Relaxed structures: Ba2SeTe

Films of Ba2SeTe with (010) faces were cut to different thicknesses. Each has the bulk's composition, and bare surfaces. The in-plane lattice was held at the bulk's, and all atoms relaxed.

Ba2SeTe (Pmmn), relaxed in HSE06:
{"group": "Pmmn", "origin": 2, "cell": {"a": 4.815, "b": 6.868, "c": 9.694}, "sites": [["Ba", "2a", 0.25, 0.25, 0.3617], ["Ba", "2a", 0.25, 0.25, 0.8869], ["Se", "2b", 0.25, 0.75, 0.8787], ["Te", "2b", 0.25, 0.75, 0.3736]]}

The (010) surface of Ba2SeTe (Pmmn), 6.8 Å film, relaxed in HSE06:
8
Lattice="9.6935 0 0 0 4.8153 0 0 0 16.3854" pbc="T T F"
Te 3.638 0 6.367
Se 8.486 0 6.612
Ba 1.102 2.408 6.571
Ba 6.173 2.408 6.59
Ba 3.52 0 9.796
Ba 8.592 0 9.814
Se 1.207 2.408 9.773
Te 6.056 2.408 10.019

The (010) surface of Ba2SeTe (Pmmn), 6.8 Å film, relaxed in PBEsol:
8
Lattice="9.5608 0 0 0 4.7484 0 0 0 16.3854" pbc="T T F"
Te 3.588 0 6.405
Se 8.37 0 6.643
Ba 1.085 2.374 6.583
Ba 6.092 2.374 6.6
Se 1.191 2.374 9.743
Ba 3.469 0 9.786
Ba 8.476 0 9.803
Te 5.972 2.374 9.981

The (010) surface of Ba2SeTe (Pmmn), 6.8 Å film, relaxed in r2SCAN:
8
Lattice="9.7141 0 0 0 4.8274 0 0 0 16.3854" pbc="T T F"
Te 3.645 0 6.366
Se 8.504 0 6.614
Ba 1.102 2.414 6.563
Ba 6.188 2.414 6.582
Ba 3.526 0 9.804
Ba 8.612 0 9.823
Se 1.21 2.414 9.771
Te 6.069 2.414 10.02

The (010) surface of Ba2SeTe (Pmmn), 10.2 Å film, relaxed in HSE06:
12
Lattice="9.6935 0 0 0 4.8153 0 0 0 19.7708" pbc="T T F"
Te 3.632 0 6.37
Ba 6.182 2.408 6.487
Se 8.501 0 6.579
Ba 1.104 2.408 6.606
Ba 3.534 0 9.885
Ba 8.573 0 9.885
Se 1.199 2.408 9.885
Te 6.059 2.408 9.885
Se 8.501 0 13.191
Ba 1.104 2.408 13.165
Ba 6.182 2.408 13.283
Te 3.632 0 13.401

The (010) surface of Ba2SeTe (Pmmn), 10.2 Å film, relaxed in PBEsol:
12
Lattice="9.5608 0 0 0 4.7484 0 0 0 19.7708" pbc="T T F"
Te 3.585 0 6.427
Ba 6.1 2.374 6.527
Se 8.382 0 6.63
Ba 1.088 2.374 6.649
Ba 3.484 0 9.885
Ba 8.456 0 9.885
Se 1.183 2.374 9.885
Te 5.975 2.374 9.885
Se 8.382 0 13.141
Ba 1.088 2.374 13.122
Ba 6.1 2.374 13.244
Te 3.585 0 13.344

The (010) surface of Ba2SeTe (Pmmn), 10.2 Å film, relaxed in r2SCAN:
12
Lattice="9.7141 0 0 0 4.8274 0 0 0 19.7708" pbc="T T F"
Te 3.64 0 6.364
Ba 6.197 2.414 6.476
Se 8.518 0 6.577
Ba 1.105 2.414 6.596
Ba 3.541 0 9.885
Ba 8.593 0 9.885
Se 1.202 2.414 9.885
Te 6.072 2.414 9.885
Se 8.518 0 13.194
Ba 1.105 2.414 13.175
Ba 6.197 2.414 13.295
Te 3.64 0 13.407

The (010) surface of Ba2SeTe (Pmmn), 13.5 Å film, relaxed in HSE06:
16
Lattice="9.6935 0 0 0 4.8153 0 0 0 23.1562" pbc="T T F"
Te 3.63 0 6.319
Ba 6.184 2.408 6.477
Se 8.498 0 6.589
Ba 1.096 2.408 6.588
Ba 3.526 0 9.809
Ba 8.579 0 9.886
Se 1.191 2.408 9.86
Te 6.063 2.408 9.874
Te 3.631 0 13.282
Se 8.502 0 13.296
Ba 1.115 2.408 13.27
Ba 6.167 2.408 13.347
Ba 8.598 0 16.568
Se 1.196 2.408 16.567
Ba 3.51 0 16.679
Te 6.064 2.408 16.837

The (010) surface of Ba2SeTe (Pmmn), 13.5 Å film, relaxed in PBEsol:
16
Lattice="9.5608 0 0 0 4.7484 0 0 0 23.1562" pbc="T T F"
Te 3.582 0 6.399
Ba 6.1 2.374 6.538
Se 8.378 0 6.669
Ba 1.078 2.374 6.655
Ba 3.476 0 9.837
Ba 8.461 0 9.918
Se 1.176 2.374 9.884
Te 5.976 2.374 9.894
Ba 1.1 2.374 13.238
Te 3.584 0 13.263
Se 8.385 0 13.272
Ba 6.085 2.374 13.319
Ba 8.482 0 16.501
Se 1.182 2.374 16.487
Ba 3.461 0 16.619
Te 5.979 2.374 16.757

The (010) surface of Ba2SeTe (Pmmn), 13.5 Å film, relaxed in r2SCAN:
16
Lattice="9.7141 0 0 0 4.8274 0 0 0 23.1562" pbc="T T F"
Te 3.638 0 6.309
Ba 6.199 2.414 6.461
Se 8.517 0 6.584
Ba 1.097 2.414 6.575
Ba 3.534 0 9.807
Ba 8.599 0 9.886
Se 1.195 2.414 9.857
Te 6.077 2.414 9.869
Te 3.637 0 13.288
Se 8.519 0 13.299
Ba 1.116 2.414 13.27
Ba 6.18 2.414 13.349
Ba 8.617 0 16.581
Se 1.198 2.414 16.573
Ba 3.515 0 16.696
Te 6.076 2.414 16.847

The (010) surface of Ba2SeTe (Pmmn), 16.9 Å film, relaxed in HSE06:
20
Lattice="9.6935 0 0 0 4.8153 0 0 0 26.5416" pbc="T T F"
Te 3.63 0 6.301
Ba 6.186 2.408 6.442
Se 8.502 0 6.566
Ba 1.098 2.408 6.575
Ba 3.523 0 9.796
Te 6.063 2.408 9.83
Ba 8.584 0 9.868
Se 1.192 2.408 9.858
Te 3.624 0 13.271
Se 8.514 0 13.271
Ba 1.11 2.408 13.271
Ba 6.175 2.408 13.271
Ba 3.523 0 16.746
Ba 8.584 0 16.674
Se 1.192 2.408 16.684
Te 6.063 2.408 16.712
Se 8.502 0 19.976
Ba 1.098 2.408 19.966
Ba 6.186 2.408 20.1
Te 3.63 0 20.241

The (010) surface of Ba2SeTe (Pmmn), 16.9 Å film, relaxed in PBEsol:
20
Lattice="9.5608 0 0 0 4.7484 0 0 0 26.5416" pbc="T T F"
Te 3.582 0 6.404
Ba 6.103 2.374 6.526
Se 8.383 0 6.671
Ba 1.081 2.374 6.67
Ba 3.474 0 9.846
Ba 8.466 0 9.924
Se 1.177 2.374 9.91
Te 5.977 2.374 9.872
Te 3.58 0 13.271
Se 8.394 0 13.271
Ba 1.095 2.374 13.271
Ba 6.092 2.374 13.271
Ba 8.466 0 16.618
Se 1.177 2.374 16.631
Ba 3.474 0 16.696
Te 5.977 2.374 16.669
Se 8.383 0 19.871
Ba 1.081 2.374 19.871
Ba 6.103 2.374 20.016
Te 3.582 0 20.137

The (010) surface of Ba2SeTe (Pmmn), 16.9 Å film, relaxed in r2SCAN:
20
Lattice="9.7141 0 0 0 4.8274 0 0 0 26.5416" pbc="T T F"
Te 3.637 0 6.287
Ba 6.201 2.414 6.422
Se 8.52 0 6.557
Ba 1.099 2.414 6.56
Ba 3.53 0 9.789
Te 6.077 2.414 9.821
Ba 8.604 0 9.864
Se 1.195 2.414 9.852
Te 3.631 0 13.271
Se 8.53 0 13.271
Ba 1.11 2.414 13.271
Ba 6.188 2.414 13.271
Ba 8.604 0 16.678
Se 1.195 2.414 16.689
Te 6.077 2.414 16.721
Ba 3.53 0 16.753
Se 8.52 0 19.984
Ba 1.099 2.414 19.982
Ba 6.201 2.414 20.12
Te 3.637 0 20.255
